Relaxed structures: MgCu6Si2

One point defect at a time was put into MgCu6Si2: Mg vacancy; Si vacancy; Mg interstitial. The perfect cell has 36 atoms. Its lattice was held, and the atoms relaxed.

MgCu6Si2 (P4/mmm), relaxed in r2SCAN:
{"group": "P4/mmm", "cell": {"a": 3.977, "c": 7.656}, "sites": [["Cu", "1b", 0, 0, 0.5], ["Cu", "1d", 0.5, 0.5, 0.5], ["Cu", "4i", 0, 0.5, 0.3042], ["Mg", "1a", 0, 0, 0], ["Si", "2h", 0.5, 0.5, 0.1501]]}

MgCu6Si2 (P4/mmm), relaxed in PBEsol:
{"group": "P4/mmm", "cell": {"a": 3.961, "c": 7.65}, "sites": [["Cu", "1b", 0, 0, 0.5], ["Cu", "1d", 0.5, 0.5, 0.5], ["Cu", "4i", 0, 0.5, 0.3042], ["Mg", "1a", 0, 0, 0], ["Si", "2h", 0.5, 0.5, 0.1501]]}

A neutral Mg vacancy in MgCu6Si2 (P4/mmm), 36-atom cell, relaxed in r2SCAN:
{"group": "I4/mmm", "cell": {"a": 7.954, "c": 15.312}, "sites": [["Cu", "4d", 0, 0.5, 0.25], ["Cu", "4e", 0, 0, 0.2481], ["Cu", "8f", 0.25, 0.25, 0.25], ["Cu", "16n", 0, 0.2474, 0.3486], ["Cu", "16n", 0, 0.2531, 0.1535], ["Mg", "2b", 0, 0, 0.5], ["Mg", "4c", 0, 0.5, 0], ["Si", "16m", 0.2474, 0.2474, 0.0749]]}

A neutral Mg vacancy in MgCu6Si2 (P4/mmm), 36-atom cell, relaxed in PBEsol:
{"group": "I4/mmm", "cell": {"a": 7.921, "c": 15.301}, "sites": [["Cu", "4d", 0, 0.5, 0.25], ["Cu", "4e", 0, 0, 0.2485], ["Cu", "8f", 0.25, 0.25, 0.25], ["Cu", "16n", 0, 0.2475, 0.3489], ["Cu", "16n", 0, 0.2529, 0.1538], ["Mg", "2b", 0, 0, 0.5], ["Mg", "4c", 0, 0.5, 0], ["Si", "16m", 0.2466, 0.2466, 0.075]]}

A neutral Si vacancy in MgCu6Si2 (P4/mmm), 36-atom cell, relaxed in r2SCAN:
{"group": "I4mm", "cell": {"a": 7.954, "c": 15.312}, "sites": [["Cu", "2a", 0, 0, 0.4986], ["Cu", "2a", 0, 0, 0.9975], ["Cu", "4b", 0, 0.5, 0.0017], ["Cu", "8c", 0.2487, 0.2487, 0.4985], ["Cu", "8d", 0, 0.2404, 0.3978], ["Cu", "8d", 0, 0.2405, 0.1004], ["Cu", "8d", 0, 0.2482, 0.5985], ["Cu", "8d", 0, 0.2528, 0.9016], ["Mg", "8c", 0.2484, 0.2484, 0.2495], ["Si", "2a", 0, 0, 0.1948], ["Si", "2a", 0, 0, 0.6768], ["Si", "2a", 0, 0, 0.8267], ["Si", "4b", 0, 0.5, 0.1722], ["Si", "4b", 0, 0.5, 0.3238]]}

A neutral Si vacancy in MgCu6Si2 (P4/mmm), 36-atom cell, relaxed in PBEsol:
{"group": "I4mm", "cell": {"a": 7.921, "c": 15.301}, "sites": [["Cu", "2a", 0, 0, 0.4988], ["Cu", "2a", 0, 0, 0.9975], ["Cu", "4b", 0, 0.5, 0.0011], ["Cu", "8c", 0.2482, 0.2482, 0.4985], ["Cu", "8d", 0, 0.2383, 0.3964], ["Cu", "8d", 0, 0.2399, 0.1006], ["Cu", "8d", 0, 0.2486, 0.5986], ["Cu", "8d", 0, 0.2524, 0.9017], ["Mg", "8c", 0.2491, 0.2491, 0.2498], ["Si", "2a", 0, 0, 0.1972], ["Si", "2a", 0, 0, 0.6764], ["Si", "2a", 0, 0, 0.8266], ["Si", "4b", 0, 0.5, 0.1725], ["Si", "4b", 0, 0.5, 0.3244]]}

A neutral Mg interstitial in MgCu6Si2 (P4/mmm), 36-atom cell, relaxed in r2SCAN:
37
Lattice="0 7.9544 0 -7.9544 0 0 3.9772 3.9772 7.656" pbc="T T T"
Mg 0.069 7.93 0.147
Mg -3.891 3.938 0.153
Mg -4.029 7.797 0.207
Si -2.097 1.771 1.136
Si -6.01 2.129 1.324
Si -1.751 5.818 1.319
Si -5.939 5.882 1.393
Cu 0.346 4.199 1.722
Cu -0.113 1.863 2.272
Cu -1.993 3.758 2.266
Cu -3.838 5.885 2.427
Cu -5.948 7.988 2.419
Cu -3.964 1.822 2.51
Cu -2.053 7.86 2.513
Cu -5.432 3.94 2.62
Cu 0.066 6.382 2.605
Cu -1.917 5.772 3.943
Cu 1.901 9.901 3.945
Cu -3.58 3.85 3.993
Cu 2.063 5.943 3.977
Cu -4.05 7.787 3.996
Cu -0.022 8.224 3.993
Cu -1.894 9.928 4.017
Mg 0.088 3.954 4.194
Cu 2.406 3.862 5.401
Cu -3.878 5.758 5.437
Cu -0.013 6.266 5.414
Cu -2.014 7.86 5.373
Cu 1.879 7.946 5.446
Cu -3.962 9.817 5.376
Cu -1.962 3.855 5.741
Cu -0.017 9.852 5.735
Si 1.953 5.82 6.495
Si -1.902 5.921 6.677
Si -2.064 9.758 6.733
Si 2.048 9.931 6.671
Mg -4.111 7.722 7.071

A neutral Mg interstitial in MgCu6Si2 (P4/mmm), 36-atom cell, relaxed in PBEsol:
37
Lattice="0 7.9211 0 -7.9211 0 0 3.9606 3.9606 7.6503" pbc="T T T"
Mg -3.87 3.931 0.149
Mg -7.843 7.903 0.146
Mg -4.026 7.75 0.221
Si -2.113 1.739 1.112
Si -5.982 2.147 1.326
Si -1.711 5.793 1.324
Si -5.913 5.86 1.407
Cu 0.349 4.196 1.724
Cu -0.128 1.857 2.235
Cu -1.99 3.725 2.232
Cu -3.804 5.847 2.409
Cu -5.931 7.972 2.404
Cu -3.947 1.812 2.524
Cu -2.044 7.827 2.525
Cu -5.396 3.93 2.638
Cu 0.075 6.375 2.63
Cu -1.907 5.731 3.936
Cu 1.878 9.864 3.937
Cu -3.534 3.831 3.991
Cu -5.852 5.928 3.977
Cu -4.049 7.732 3.981
Cu -0.023 8.232 3.992
Cu -1.877 9.896 4.016
Mg 0.088 3.939 4.198
Cu 2.423 3.841 5.377
Cu -3.848 5.726 5.444
Cu -0.015 6.272 5.383
Cu -2.025 7.82 5.351
Cu 1.867 7.927 5.45
Cu -3.954 9.754 5.352
Cu -1.953 3.823 5.765
Cu -0.031 9.818 5.763
Si 1.93 5.782 6.466
Si -1.872 5.899 6.673
Si -2.089 9.685 6.742
Si 2.044 9.907 6.671
Mg -4.115 7.663 7.087
